Relaxed structures: Cr4ZnC2P

In Cr4ZnC2P, one Zn atom in 4 was replaced by Al, Cd or In. All runs used one cell of 32 atoms, in which the atoms and the lattice relaxed.

Cr4ZnC2P (P-6m2), relaxed in r2SCAN:
{"group": "P-6m2", "cell": {"a": 2.891, "c": 11.744}, "sites": [["C", "2h", "1/3", "2/3", 0.2619], ["Cr", "2g", 0, 0, 0.3587], ["Cr", "2i", "2/3", "1/3", 0.181], ["P", "1f", "2/3", "1/3", 0.5], ["Zn", "1a", 0, 0, 0]]}

Al substituting for Zn in Cr4ZnC2P (P-6m2), 1 in 4, spin-polarized, relaxed in r2SCAN (doubtful):
{"group": "P-6m2", "cell": {"a": 5.871, "c": 11.819}, "sites": [["Al", "1a", 0, 0, 0], ["C", "2h", "1/3", "2/3", 0.2608], ["C", "6n", 0.3282, 0.1641, 0.2643], ["Cr", "2g", 0, 0, 0.3571], ["Cr", "2i", "2/3", "1/3", 0.177], ["Cr", "6n", 0.0019, 0.5009, 0.3567], ["Cr", "6n", 0.1651, 0.3303, 0.1798], ["P", "1f", "2/3", "1/3", 0.5], ["P", "3k", 0.1673, 0.3346, 0.5], ["Zn", "3j", 0.0009, 0.5005, 0]]}

Al substituting for Zn in Cr4ZnC2P (P-6m2), 1 in 4, spin-polarized, relaxed in PBEsol:
{"group": "P-6m2", "cell": {"a": 5.718, "c": 11.801}, "sites": [["Al", "1a", 0, 0, 0], ["C", "2h", "1/3", "2/3", 0.2619], ["C", "6n", 0.3336, 0.1668, 0.262], ["Cr", "2g", 0, 0, 0.3569], ["Cr", "2i", "2/3", "1/3", 0.1788], ["Cr", "6n", 0.166, 0.3321, 0.179], ["Cr", "6n", 0.5, 0.0001, 0.3562], ["P", "1f", "2/3", "1/3", 0.5], ["P", "3k", 0.1669, 0.3338, 0.5], ["Zn", "3j", 0.0029, 0.5014, 0]]}

Cd substituting for Zn in Cr4ZnC2P (P-6m2), 1 in 4, spin-polarized, relaxed in r2SCAN:
{"group": "P-6m2", "cell": {"a": 5.929, "c": 11.854}, "sites": [["C", "2h", "1/3", "2/3", 0.2684], ["C", "6n", 0.3336, 0.1668, 0.2654], ["Cd", "1a", 0, 0, 0], ["Cr", "2g", 0, 0, 0.3576], ["Cr", "2i", "2/3", "1/3", 0.1823], ["Cr", "6n", 0.1686, 0.3372, 0.1872], ["Cr", "6n", 0.5013, 0.0026, 0.358], ["P", "1f", "2/3", "1/3", 0.5], ["P", "3k", 0.1667, 0.3334, 0.5], ["Zn", "3j", 0.0061, 0.5031, 0]]}

Cd substituting for Zn in Cr4ZnC2P (P-6m2), 1 in 4, spin-polarized, relaxed in PBEsol:
{"group": "P-6m2", "cell": {"a": 5.743, "c": 11.865}, "sites": [["C", "2h", "1/3", "2/3", 0.2675], ["C", "6n", 0.334, 0.167, 0.263], ["Cd", "1a", 0, 0, 0], ["Cr", "2g", 0, 0, 0.3569], ["Cr", "2i", "2/3", "1/3", 0.1807], ["Cr", "6n", 0.1697, 0.3393, 0.1842], ["Cr", "6n", 0.5018, 0.0037, 0.3588], ["P", "1f", "2/3", "1/3", 0.5], ["P", "3k", 0.1655, 0.3309, 0.5], ["Zn", "3j", 0.004, 0.502, 0]]}

In substituting for Zn in Cr4ZnC2P (P-6m2), 1 in 4, spin-polarized, relaxed in r2SCAN (doubtful):
{"group": "P-6m2", "cell": {"a": 5.912, "c": 11.894}, "sites": [["C", "2h", "1/3", "2/3", 0.2654], ["C", "6n", 0.3282, 0.1641, 0.2663], ["Cr", "2g", 0, 0, 0.3583], ["Cr", "2i", "2/3", "1/3", 0.1783], ["Cr", "6n", 0.0004, 0.5002, 0.3583], ["Cr", "6n", 0.1675, 0.335, 0.1847], ["In", "1a", 0, 0, 0], ["P", "1f", "2/3", "1/3", 0.5], ["P", "3k", 0.1671, 0.3342, 0.5], ["Zn", "3j", 0.0039, 0.5019, 0]]}

In substituting for Zn in Cr4ZnC2P (P-6m2), 1 in 4, spin-polarized, relaxed in PBEsol:
{"group": "P-6m2", "cell": {"a": 5.747, "c": 11.87}, "sites": [["C", "2h", "1/3", "2/3", 0.2667], ["C", "6n", 0.3341, 0.1671, 0.2635], ["Cr", "2g", 0, 0, 0.3575], ["Cr", "2i", "2/3", "1/3", 0.1807], ["Cr", "6n", 0.1686, 0.3371, 0.1838], ["Cr", "6n", 0.5015, 0.003, 0.3581], ["In", "1a", 0, 0, 0], ["P", "1f", "2/3", "1/3", 0.5], ["P", "3k", 0.166, 0.332, 0.5], ["Zn", "3j", 0.0052, 0.5026, 0]]}
